Computed properties of Ca4Ag4BiSb3 (Pm)

Ca4Ag4BiSb3 was built from CaAgSb (Pnma) by replacing 25% of the Sb by Bi in an ordered pattern.

We optimised the atoms and lattice with plane-wave r2SCAN in our DFT code, keeping the symmetry. For comparison we relaxed it with the hybrid HSE06 (our DFT code), PBEsol (our DFT code) and the machine-learned potential SevenNet-l3i5.

Computing times, on virtual CPUs of a shared AMD EPYC server
Method | k-points | One run
r2SCAN (our DFT code) | 3×5×3 | 87 s on 1 CPU
PBEsol (our DFT code) | 3×5×3 | 59 s on 1 CPU
r2SCAN+D3(BJ)-ATM (our DFT code) | 3×5×3 | 62 s on 1 CPU
TM (VASP) | 3×5×3 | not given
PBEsol0 (our DFT code) | 2×4×2 | 1.7 min on 2 CPUs
HSE06 (our DFT code) | 2×4×2 | 1.7 min on 2 CPUs
SevenNet-l3i5 | n/a | under 1 s on 1 CPU
One run is the wall time to compute the 12-atom cell from scratch, at fixed geometry with those k-points, plus any analysis of its bands, orbitals and charges, which differs between methods. Semilocal runs correct the energies, forces and stresses of PBEsol0 (our DFT code) and HSE06 (our DFT code) for a coarse k-mesh, and a single run's time leaves them out.

Spin-orbit coupling is left out of the properties listed below, though the crystal holds Bi and Sb. The HSE06 k-mesh is coarse, which can put its gap about 0.1 eV off.

Band gap (eV): r2SCAN gives 0.16, HSE06 gives 0.41, PBEsol gives 0.00
Formation energy (eV/atom): r2SCAN gives −0.757, HSE06 gives −0.760, PBEsol gives −0.682, SevenNet-l3i5 gives −0.664
Volume per atom (Å³): r2SCAN gives 25.36, HSE06 gives 25.56, PBEsol gives 24.35, SevenNet-l3i5 gives 25.93
Harmonic-mean electron mass (m_e): HSE06 gives 0.461
Harmonic-mean hole mass (m_e): HSE06 gives 0.12

The hybrid PBEsol0 in our DFT code disagrees on the band gap, giving 0.90 eV.

At 0 K, SevenNet-l3i5 finds no imaginary vibration in a supercell of 24 atoms.

The crystal is monoclinic (Pm). Its primitive cell in POSCAR format:
Ca4Ag4BiSb3
1.0
7.7464 0 0.0126
0 4.6067 0
0.0137 0 8.5283
Ca Ag Bi Sb
4 4 1 3
Direct
0.5223 0.25 0.6938
0.4726 0.75 0.3058
0.9771 0.75 0.1924
0.0222 0.25 0.8078
0.6281 0.25 0.0548
0.3639 0.75 0.9371
0.8712 0.75 0.5691
0.1449 0.25 0.4383
0.7539 0.25 0.3826
0.2453 0.75 0.6178
0.7445 0.75 0.8846
0.2541 0.25 0.1158